Relaxed structures: TiNb5

In TiNb5 at 7.5 GPa, every Ti atom was replaced by Al, V, Zr or Hf. Each began in the structure of TiNb5, and the atoms and the lattice relaxed at 7.5 GPa within its symmetry.

TiNb5 (Cmmm), at 7.5 GPa, relaxed in BEEF-vdW (VASP):
{"group": "Cmmm", "cell": {"a": 4.595, "b": 13.775, "c": 3.263}, "sites": [["Nb", "2c", 0, 0.5, 0.5], ["Nb", "4i", 0, 0.3365, 0], ["Nb", "4j", 0, 0.1681, 0.5], ["Ti", "2a", 0, 0, 0]]}

TiNb5 (Cmmm), at 7.5 GPa, relaxed in r2SCAN+SOC (our DFT code):
{"group": "Cmmm", "cell": {"a": 4.584, "b": 13.731, "c": 3.259}, "sites": [["Nb", "2c", 0, 0.5, 0.5], ["Nb", "4i", 0, 0.3372, 0], ["Nb", "4j", 0, 0.169, 0.5], ["Ti", "2a", 0, 0, 0]]}

TiNb5 (Cmmm), at 7.5 GPa, relaxed in HISS (our DFT code):
{"group": "Cmmm", "cell": {"a": 4.535, "b": 13.88, "c": 3.249}, "sites": [["Nb", "2c", 0, 0.5, 0.5], ["Nb", "4i", 0, 0.34, 0], ["Nb", "4j", 0, 0.1693, 0.5], ["Ti", "2a", 0, 0, 0]]}

AlNb5 (Cmmm), at 7.5 GPa, relaxed in r2SCAN (our DFT code):
{"group": "Cmmm", "cell": {"a": 4.432, "b": 13.528, "c": 3.388}, "sites": [["Al", "2a", 0, 0, 0], ["Nb", "2c", 0, 0.5, 0.5], ["Nb", "4i", 0, 0.3401, 0], ["Nb", "4j", 0, 0.1695, 0.5]]}

AlNb5 (Cmmm), at 7.5 GPa, relaxed in PBEsol (our DFT code):
{"group": "Cmmm", "cell": {"a": 4.411, "b": 13.43, "c": 3.346}, "sites": [["Al", "2a", 0, 0, 0], ["Nb", "2c", 0, 0.5, 0.5], ["Nb", "4i", 0, 0.3395, 0], ["Nb", "4j", 0, 0.1699, 0.5]]}

AlNb5 (Cmmm), at 7.5 GPa, relaxed in HISS (our DFT code):
{"group": "Cmmm", "cell": {"a": 4.331, "b": 13.641, "c": 3.42}, "sites": [["Al", "2a", 0, 0, 0], ["Nb", "2c", 0, 0.5, 0.5], ["Nb", "4i", 0, 0.3415, 0], ["Nb", "4j", 0, 0.1681, 0.5]]}

VNb5 (Cmmm), at 7.5 GPa, relaxed in r2SCAN (our DFT code):
{"group": "Cmmm", "cell": {"a": 4.579, "b": 13.523, "c": 3.219}, "sites": [["Nb", "2c", 0, 0.5, 0.5], ["Nb", "4i", 0, 0.3357, 0], ["Nb", "4j", 0, 0.1611, 0.5], ["V", "2a", 0, 0, 0]]}

VNb5 (Cmmm), at 7.5 GPa, relaxed in PBEsol (our DFT code):
{"group": "Cmmm", "cell": {"a": 4.545, "b": 13.37, "c": 3.194}, "sites": [["Nb", "2c", 0, 0.5, 0.5], ["Nb", "4i", 0, 0.3355, 0], ["Nb", "4j", 0, 0.1616, 0.5], ["V", "2a", 0, 0, 0]]}

VNb5 (Cmmm), at 7.5 GPa, relaxed in HISS (our DFT code) (doubtful: it relaxed to a cell whose proportions differ from the given one's by over 8%):
{"group": "Cmmm", "cell": {"a": 4.74, "b": 12.876, "c": 3.248}, "sites": [["Nb", "2c", 0, 0.5, 0.5], ["Nb", "4i", 0, 0.336, 0], ["Nb", "4j", 0, 0.1589, 0.5], ["V", "2a", 0, 0, 0]]}

ZrNb5 (Cmmm), at 7.5 GPa, relaxed in r2SCAN (our DFT code):
{"group": "Cmmm", "cell": {"a": 4.714, "b": 13.856, "c": 3.296}, "sites": [["Nb", "2c", 0, 0.5, 0.5], ["Nb", "4i", 0, 0.3345, 0], ["Nb", "4j", 0, 0.1755, 0.5], ["Zr", "2a", 0, 0, 0]]}

ZrNb5 (Cmmm), at 7.5 GPa, relaxed in PBEsol (our DFT code):
{"group": "Cmmm", "cell": {"a": 4.674, "b": 13.717, "c": 3.257}, "sites": [["Nb", "2c", 0, 0.5, 0.5], ["Nb", "4i", 0, 0.3338, 0], ["Nb", "4j", 0, 0.1742, 0.5], ["Zr", "2a", 0, 0, 0]]}

ZrNb5 (Cmmm), at 7.5 GPa, relaxed in HISS (our DFT code):
{"group": "Cmmm", "cell": {"a": 4.755, "b": 13.763, "c": 3.294}, "sites": [["Nb", "2c", 0, 0.5, 0.5], ["Nb", "4i", 0, 0.3361, 0], ["Nb", "4j", 0, 0.1793, 0.5], ["Zr", "2a", 0, 0, 0]]}

HfNb5 (Cmmm), at 7.5 GPa, relaxed in r2SCAN (our DFT code):
{"group": "Cmmm", "cell": {"a": 4.699, "b": 13.819, "c": 3.3}, "sites": [["Hf", "2a", 0, 0, 0], ["Nb", "2c", 0, 0.5, 0.5], ["Nb", "4i", 0, 0.336, 0], ["Nb", "4j", 0, 0.1757, 0.5]]}

HfNb5 (Cmmm), at 7.5 GPa, relaxed in PBEsol (our DFT code):
{"group": "Cmmm", "cell": {"a": 4.658, "b": 13.701, "c": 3.261}, "sites": [["Hf", "2a", 0, 0, 0], ["Nb", "2c", 0, 0.5, 0.5], ["Nb", "4i", 0, 0.3355, 0], ["Nb", "4j", 0, 0.1748, 0.5]]}

HfNb5 (Cmmm), at 7.5 GPa, relaxed in BEEF-vdW (VASP):
{"group": "Cmmm", "cell": {"a": 4.701, "b": 13.892, "c": 3.306}, "sites": [["Hf", "2a", 0, 0, 0], ["Nb", "2c", 0, 0.5, 0.5], ["Nb", "4i", 0, 0.3358, 0], ["Nb", "4j", 0, 0.1749, 0.5]]}

HfNb5 (Cmmm), at 7.5 GPa, relaxed in r2SCAN+SOC (our DFT code):
{"group": "Cmmm", "cell": {"a": 4.699, "b": 13.8, "c": 3.303}, "sites": [["Hf", "2a", 0, 0, 0], ["Nb", "2c", 0, 0.5, 0.5], ["Nb", "4i", 0, 0.336, 0], ["Nb", "4j", 0, 0.1758, 0.5]]}

HfNb5 (Cmmm), at 7.5 GPa, relaxed in HSE06 (our DFT code):
{"group": "Cmmm", "cell": {"a": 4.741, "b": 13.71, "c": 3.287}, "sites": [["Hf", "2a", 0, 0, 0], ["Nb", "2c", 0, 0.5, 0.5], ["Nb", "4i", 0, 0.3365, 0], ["Nb", "4j", 0, 0.1786, 0.5]]}

HfNb5 (Cmmm), at 7.5 GPa, relaxed in HISS (our DFT code):
{"group": "Cmmm", "cell": {"a": 4.771, "b": 13.68, "c": 3.291}, "sites": [["Hf", "2a", 0, 0, 0], ["Nb", "2c", 0, 0.5, 0.5], ["Nb", "4i", 0, 0.3367, 0], ["Nb", "4j", 0, 0.1794, 0.5]]}
